Crystal record: K6SiTe (Pmmm)

K6SiTe was derived from Na6CS (Pmmm; itself made from Li3N by substitution) by replacing S by Te, then replacing C by Si, then replacing Na by K.

VASP relaxed the cell in PBEsol, with PBE PAW potentials (Si, K_sv, Te), a 520 eV cutoff, Gaussian smearing of 0.1 eV. A copy was also relaxed with the machine-learned potential PET-MAD-S 1.6.

Computing times, on virtual CPUs of a shared server
Method | k-points | One run
PBEsol (VASP) | 6×6×4 | 3.4 min on 8 CPUs
PET-MAD-S 1.6 | n/a | under 1 s on 1 CPU
One run is the wall time to compute the 8-atom cell from scratch, at fixed geometry with those k-points, plus any analysis of its bands, orbitals and charges, which differs between methods.

A machine-learned potential finds that this structure, once disturbed, distorts and gains at least 15 meV per atom. The density of states is a broadened average over interpolated bands, and can be 20% or more from the value at the Fermi level itself.

data_K6SiTe
_symmetry_space_group_name_H-M 'Pmmm'
_symmetry_Int_Tables_number 47
_cell_length_a 6.176
_cell_length_b 6.653
_cell_length_c 10.534
_cell_angle_alpha 90
_cell_angle_beta 90
_cell_angle_gamma 90
loop_
_atom_site_label
_atom_site_fract_x
_atom_site_fract_y
_atom_site_fract_z
Si1 0.5 0 0.5
K1 0 0.5 0
K2 0.5 0 0.1765
K3 0 0 0.3409
K4 0.5 0.5 0.5
Te1 0 0 0

Property | PBEsol | PET-MAD-S 1.6
Formation energy (eV/atom) | −0.184 | −0.284
Volume per atom (Å³) | 54.10 | 56.22
Density of states at E_F (states/eV per atom) | 0.50 | n/a

It has no band gap in PBEsol, and the states at the Fermi level are mainly Si p.

At 0 K, PET-MAD-S 1.6 finds it unstable, with imaginary vibration at the zone centre (down to 43i cm⁻¹).